Computed properties of C4H7I2NSe2 (Cc)

C4H7I2NSe2 was modelled from C4H7I2NS2 (Cc) by replacing S by Se.

Method
We optimised the atoms and lattice with plane-wave PBEsol in our DFT code, keeping the symmetry. We then ran the hybrid DD-r2SCANH+SOC (our DFT code) on the result. For comparison we relaxed it with the hybrid HSE06 (our DFT code).

Computing times, on virtual CPUs of a shared AMD EPYC server
Method | k-points | One run
PBEsol (our DFT code) | 4×4×2 | 2.2 min on 1 CPU
r2SCAN (our DFT code) | 4×4×2 | 76 s on 2 CPUs
DD-r2SCANH+SOC (our DFT code) | 2×2×1 | 4.3 min on 6 CPUs
HSE06 (our DFT code) | 3×3×2 | 3.2 min on 4 CPUs
HSE06 (VASP) | 2×2×1 | not given
One run is the wall time to compute the 32-atom cell from scratch, at fixed geometry with those k-points, plus any analysis of its bands, orbitals and charges, which differs between methods. One run of DD-r2SCANH+SOC (our DFT code) leaves out the run for its permittivity. Semilocal runs correct the energies, forces and stresses of HSE06 (our DFT code) for a coarse k-mesh, and a single run's time leaves them out.

The formation energy's elemental references include diamond-cubic C and the I2 molecule. DD-r2SCANH is a dielectric-dependent global hybrid on r2SCAN, whose share of exact exchange is 1/ε∞. By the cell's electronic permittivity in r2SCAN, 1/ε∞ is 24.2%. The HSE06 k-mesh is coarse, which can put its gap about 0.05 eV off.

Properties
Band gap (eV): PBEsol gives 2.17, HSE06 gives 3.12, DD-r2SCANH+SOC gives 3.66
Formation energy (eV/atom): PBEsol gives −0.109, HSE06 gives −0.097
Volume per atom (Å³): PBEsol gives 15.58, HSE06 gives 18.34
Harmonic-mean electron mass (m_e): HSE06 gives 4.821

In PBEsol the gap is nearly direct; the valence edge is mainly I p and Se p; the conduction edge is mainly I p and Se p.

Stability
At 0 K, r2SCAN in our DFT code finds no imaginary vibration at the zone centre.

Structure
The crystal is monoclinic, Cc (No. 9), with a = 16.736 Å, b = 5.981 Å, c = 12.729 Å, β = 128.5°. Its sites are H 4a (0.1613, 0.499, 0.3563), 4a (0.2665, 0.588, 0.3627), 4a (0.1163, 0.198, 0.2025), 4a (0.1649, 0.396, 0.1485), 4a (0.3144, 0.445, 0.1043), 4a (0.2507, 0.694, 0.0992), 4a (0.3865, 0.695, 0.1862); C 4a (0.3374, 0.132, 0.4656), 4a (0.2237, 0.439, 0.3559), 4a (0.1830, 0.299, 0.2339), 4a (0.3124, 0.629, 0.0987); N 4a (0.2935, 0.304, 0.4761); Se 4a (0.4298, 0.053, 0.1114), 4a (0.2931, 0.086, 0.2904); I 4a (0.0001, 0.204, 0.5047), 4a (0.0901, 0.064, 0.9040).